Relaxed structures: Ga2PSb

In Ga2PSb, one Ga atom in 12 (site 4 of 6) was replaced by Al, Cd or In. All runs used one cell of 24 atoms, in which the atoms and the lattice relaxed.

Al substituting for Ga (site 4 of 6) in Ga2PSb (P1), 1 in 12, relaxed in r2SCAN:
24
Lattice="0 -8.1897 0.0013 -2.38 -4.0959 6.7014 -8.2397 2.0485 -6.6691" pbc="T T T"
Ga -8.183 -6.141 -6.488
Ga -8.186 -2.046 -6.489
Ga -5.731 -6.138 -3.355
Ga -5.731 -2.052 -3.356
P -3.517 -6.132 -2.501
Sb -7.088 -4.095 -2.525
P -3.516 -2.055 -2.502
Sb -7.079 0.001 -2.525
Ga -3.407 -6.139 -0.11
Ga -3.407 -2.051 -0.111
Ga -7.267 -8.19 0.102
Ga -7.263 -4.095 0.1
Sb -4.726 -8.19 0.841
P -1.149 -6.141 0.763
Sb -4.724 -4.095 0.847
P -1.149 -2.047 0.763
P -8.281 -10.237 0.955
P -8.282 -6.142 0.952
Ga -1.244 -6.139 3.118
Ga -1.238 -2.052 3.119
Ga -4.84 -8.191 3.466
Al -4.873 -4.095 3.481
Sb -2.367 -8.191 4.236
Sb -2.379 -4.095 4.238

Al substituting for Ga (site 4 of 6) in Ga2PSb (P1), 1 in 12, relaxed in PBEsol:
24
Lattice="0.0003 -8.1655 0.002 -2.3718 -4.0843 6.681 -8.2059 2.0434 -6.6464" pbc="T T T"
Ga -8.146 -6.122 -6.456
Ga -8.15 -2.039 -6.459
Ga -5.706 -6.119 -3.338
Ga -5.705 -2.047 -3.34
P -3.5 -6.11 -2.493
Sb -7.067 -4.082 -2.516
P -3.499 -2.053 -2.495
Sb -7.054 0.001 -2.515
Ga -3.393 -6.121 -0.114
Ga -3.393 -2.045 -0.115
Ga -7.244 -8.165 0.106
Ga -7.24 -4.082 0.103
Sb -4.707 -8.166 0.837
P -1.145 -6.122 0.753
Sb -4.705 -4.083 0.844
P -1.144 -2.041 0.752
P -8.245 -10.206 0.96
P -8.246 -6.123 0.957
Ga -1.247 -6.121 3.1
Ga -1.238 -2.048 3.101
Ga -4.817 -8.167 3.456
Al -4.855 -4.083 3.474
Sb -2.351 -8.168 4.229
Sb -2.366 -4.082 4.233

Cd substituting for Ga (site 4 of 6) in Ga2PSb (P1), 1 in 12, relaxed in r2SCAN:
24
Lattice="-0.0134 -8.1871 -0.0029 -2.4247 -4.0951 6.7437 -8.2815 2.031 -6.6814" pbc="T T T"
Ga -8.208 -6.155 -6.521
Ga -8.23 -2.061 -6.517
Ga -5.747 -6.114 -3.358
Ga -5.782 -2.103 -3.355
P -3.585 -6.038 -2.478
Sb -7.209 -4.122 -2.51
P -3.605 -2.164 -2.478
Sb -7.096 0.006 -2.511
Ga -3.45 -6.112 -0.125
Ga -3.443 -2.086 -0.118
Ga -7.319 -8.199 0.128
Ga -7.319 -4.109 0.131
P -1.176 -6.14 0.745
Sb -4.781 -4.1 0.844
P -1.159 -2.043 0.753
Sb -4.764 -8.19 0.857
P -8.349 -10.24 0.998
P -8.364 -6.16 0.986
Ga -1.286 -6.148 3.098
Ga -1.203 -2.043 3.118
Ga -4.93 -8.194 3.5
Cd -4.954 -4.112 3.569
Sb -2.431 -8.197 4.247
Sb -2.327 -4.079 4.276

Cd substituting for Ga (site 4 of 6) in Ga2PSb (P1), 1 in 12, relaxed in PBEsol:
24
Lattice="-0.0133 -8.1461 -0.0007 -2.4173 -4.0763 6.7238 -8.248 2.0227 -6.6582" pbc="T T T"
Ga -8.171 -6.122 -6.491
Ga -8.194 -2.049 -6.488
Ga -5.72 -6.082 -3.339
Ga -5.759 -2.095 -3.339
P -3.562 -6.015 -2.471
Sb -7.19 -4.102 -2.496
P -3.586 -2.146 -2.472
Sb -7.074 0.006 -2.5
Ga -3.437 -6.079 -0.126
Ga -3.431 -2.079 -0.12
Ga -7.297 -8.159 0.133
Ga -7.295 -4.089 0.138
P -1.173 -6.109 0.732
P -1.157 -2.032 0.738
Sb -4.746 -8.149 0.855
Sb -4.764 -4.08 0.859
P -8.317 -10.189 1.006
P -8.331 -6.129 0.992
Ga -1.288 -6.117 3.078
Ga -1.201 -2.031 3.095
Ga -4.907 -8.153 3.49
Cd -4.93 -4.094 3.569
Sb -2.418 -8.157 4.24
Sb -2.318 -4.056 4.266

In substituting for Ga (site 4 of 6) in Ga2PSb (P1), 1 in 12, relaxed in r2SCAN:
24
Lattice="-0.0002 -8.249 0.0015 -2.3994 -4.1258 6.7363 -8.2805 2.0632 -6.6945" pbc="T T T"
Ga -8.214 -6.185 -6.493
Ga -8.229 -2.061 -6.521
Ga -5.758 -6.165 -3.356
Ga -5.794 -2.088 -3.364
P -3.574 -6.092 -2.477
Sb -7.156 -4.141 -2.542
P -3.594 -2.157 -2.479
Sb -7.087 0.013 -2.528
Ga -3.433 -6.181 -0.105
Ga -3.433 -2.069 -0.101
Ga -7.303 -8.249 0.111
Ga -7.336 -4.126 0.093
P -1.162 -6.185 0.758
Sb -4.774 -4.126 0.758
P -1.154 -2.061 0.766
Sb -4.75 -8.248 0.854
P -8.322 -10.307 0.982
P -8.336 -6.192 0.965
Ga -1.257 -6.205 3.118
Ga -1.21 -2.04 3.134
Ga -4.885 -8.249 3.494
In -4.869 -4.129 3.499
Sb -2.398 -8.252 4.25
Sb -2.254 -4.118 4.293

In substituting for Ga (site 4 of 6) in Ga2PSb (P1), 1 in 12, relaxed in PBEsol:
24
Lattice="-0.0008 -8.2148 0.0024 -2.398 -4.1096 6.7188 -8.2571 2.0549 -6.6706" pbc="T T T"
Ga -8.191 -6.158 -6.456
Ga -8.203 -2.052 -6.485
Ga -5.737 -6.139 -3.34
Ga -5.775 -2.081 -3.348
P -3.56 -6.069 -2.47
Sb -7.147 -4.125 -2.524
P -3.581 -2.146 -2.472
Sb -7.076 0.013 -2.512
Ga -3.423 -6.157 -0.108
Ga -3.422 -2.06 -0.104
Ga -7.296 -8.215 0.123
Ga -7.332 -4.108 0.106
P -1.162 -6.159 0.746
Sb -4.742 -8.214 0.85
Sb -4.768 -4.109 0.751
P -1.154 -2.052 0.754
P -8.305 -10.263 0.992
P -8.318 -6.166 0.976
Ga -1.26 -6.183 3.097
Ga -1.21 -2.032 3.113
Ga -4.87 -8.215 3.483
In -4.85 -4.114 3.488
Sb -2.391 -8.219 4.249
Sb -2.242 -4.102 4.291
